Relaxed structures: PtGe

In PtGe, one Ge atom in 16 was replaced by Ga, As or Sn. All runs used one cell of 32 atoms, in which the atoms and the lattice relaxed.

Ga substituting for Ge in PtGe (Pnma), 1 in 16, relaxed in PBEsol:
32
Lattice="-5.7255 0 -6.0937 5.7292 0 -6.0972 5.7274 -7.3927 -0.0017" pbc="T T T"
Pt -0.007 -0.925 -11.032
Pt 2.865 -4.612 -10.313
Ge 6.798 -6.469 -9.694
Ge 1.055 -2.772 -9.674
Ge 4.669 -4.628 -8.598
Ge -1.059 -0.917 -8.596
Pt 2.863 -6.469 -8.003
Pt 8.602 -6.469 -7.982
Pt 2.867 -2.779 -7.97
Pt 5.746 -6.469 -7.271
Pt 0.006 -2.778 -7.258
Pt 5.734 -2.767 -7.26
Ge 1.831 -4.644 -6.615
Ge 7.531 -4.62 -6.638
Ge -3.897 -0.9 -6.613
Ge 1.804 -0.924 -6.636
Ge 9.651 -6.469 -5.56
Ge -1.803 -2.759 -5.557
Ge 3.924 -2.786 -5.559
Ga 3.929 -6.469 -5.549
Pt -0.009 -4.62 -4.937
Pt 5.728 -4.616 -4.936
Pt 0.001 -0.929 -4.935
Pt 2.85 -4.609 -4.202
Pt -2.877 -0.935 -4.2
Pt 2.863 -0.933 -4.218
Ge 6.778 -6.469 -3.601
Ge 1.053 -2.772 -3.579
Ge 4.67 -4.619 -2.523
Ge -1.057 -0.926 -2.522
Pt 2.865 -2.766 -1.875
Pt 5.724 -6.469 -1.172

As substituting for Ge in PtGe (Pnma), 1 in 16, relaxed in PBEsol:
32
Lattice="-5.7503 0 -6.0793 5.755 0 -6.0838 5.7527 -7.4288 -0.0023" pbc="T T T"
Pt -0.009 -0.924 -10.994
Pt 2.874 -4.65 -10.287
Ge 6.838 -6.5 -9.67
Ge 1.075 -2.781 -9.66
Ge 4.69 -4.645 -8.587
Ge -1.062 -0.926 -8.585
Pt 2.864 -6.5 -7.959
Pt 8.644 -6.5 -7.968
Pt 2.891 -2.799 -7.953
Pt 5.778 -6.5 -7.262
Pt 5.763 -2.783 -7.251
Pt 0.01 -2.788 -7.249
Ge 1.795 -4.633 -6.622
Ge 7.575 -4.639 -6.627
Ge -3.957 -0.939 -6.62
Ge 1.822 -0.933 -6.625
As 3.949 -6.5 -5.557
Ge 9.693 -6.5 -5.547
Ge -1.804 -2.794 -5.541
Ge 3.948 -2.777 -5.543
Pt -0.011 -4.648 -4.913
Pt 5.76 -4.632 -4.916
Pt 0.007 -0.939 -4.914
Pt 2.863 -4.605 -4.198
Pt -2.89 -0.966 -4.196
Pt 2.871 -0.921 -4.205
Ge 6.811 -6.5 -3.582
Ge 1.073 -2.79 -3.579
Ge 4.685 -4.643 -2.503
Ge -1.067 -0.929 -2.501
Pt 2.888 -2.773 -1.871
Pt 5.754 -6.5 -1.161

Sn substituting for Ge in PtGe (Pnma), 1 in 16, relaxed in PBEsol:
32
Lattice="-5.7776 0 -6.0988 5.7925 0 -6.1129 5.785 -7.4222 -0.007" pbc="T T T"
Pt -0.005 -0.923 -11.049
Pt 2.919 -4.651 -10.334
Ge 6.894 -6.494 -9.732
Ge 1.067 -2.774 -9.664
Ge 4.721 -4.66 -8.621
Ge -1.064 -0.907 -8.614
Pt 2.859 -6.494 -8.03
Pt 8.711 -6.494 -8.006
Pt 2.908 -2.815 -7.976
Pt 5.892 -6.494 -7.349
Pt 0.007 -2.776 -7.273
Pt 5.792 -2.791 -7.28
Ge 1.792 -4.639 -6.654
Ge 7.642 -4.626 -6.661
Ge 1.857 -0.941 -6.654
Ge -3.993 -0.927 -6.647
Ge 9.765 -6.494 -5.582
Ge -1.809 -2.783 -5.561
Ge 3.976 -2.784 -5.568
Sn 3.977 -6.494 -5.549
Pt -0.013 -4.644 -4.943
Pt 5.845 -4.589 -4.94
Pt 0.06 -0.978 -4.933
Pt 2.842 -4.546 -4.176
Pt -2.943 -1.02 -4.169
Pt 2.912 -0.916 -4.228
Ge 6.844 -6.494 -3.627
Ge 1.059 -2.793 -3.558
Ge 4.705 -4.619 -2.531
Ge -1.08 -0.948 -2.524
Pt 2.901 -2.752 -1.87
Pt 5.761 -6.494 -1.201
